Cubic RbNb2O6 from first principles

RbNb2O6 was modelled from CsW2O6 (Fd-3m) by replacing Cs by Rb, then replacing W by Nb.

The geometry is from LDA (Quantum ESPRESSO, 50 Ry cutoff) under symmetry constraints. Values from the machine-learned potential PET-OMat-S follow a separate relaxation.

Computing times, on virtual CPUs of a shared server
Method | k-points | One run
LDA (Quantum ESPRESSO) | 5×5×5 | 1.8 min on 6 CPUs
PET-OMat-S | n/a | under 1 s on 1 CPU
One run is the wall time to compute the 18-atom cell from scratch, at fixed geometry with those k-points, plus any analysis of its bands, orbitals and charges, which differs between methods.

The density of states is a broadened average over interpolated bands, and can be 20% or more from the value at the Fermi level itself. The orbitals' densities at the program's own Fermi level add up to more than the LDA density of states. Two such values in three are over 10% too low, and some by half. A review of the runs doubts the density of states, as the average over energy may be centred away from the program's own Fermi level.

The crystal is cubic (Fd-3m). Its primitive cell in extended XYZ format, in Å:
18
Lattice="-3.6721 -3.6721 5.1931 -3.6721 3.6721 5.1931 -7.3441 0 0" pbc="T T T"
O -9.625 1.391 7.79
O -5.953 1.391 5.193
O -11.016 0 5.822
O -9.625 -1.391 7.79
O -12.407 1.391 7.79
O -11.016 0 9.757
O -12.407 -1.391 7.79
O -5.953 -1.391 5.193
O -8.735 1.391 5.193
O -8.735 -1.391 5.193
O -7.344 0 3.226
O -7.344 0 7.16
Rb 0 0 0
Rb -3.672 0 2.597
Nb -7.344 1.836 3.895
Nb -9.18 0 6.491
Nb -7.344 -1.836 3.895
Nb -5.508 0 6.491

Property | LDA | PET-OMat-S
Formation energy (eV/atom) | −2.640 | n/a
Volume per atom (Å³) | 15.56 | 16.89
Bulk modulus (GPa) | n/a | 88
Density of states within 0.4 eV of E_F (states/eV per atom) | 0.55 | n/a

It has no band gap in LDA, and the states at the Fermi level are mainly O p.

At 0 K, PET-OMat-S finds it unstable, with imaginary vibration at the zone centre (down to 66i cm⁻¹).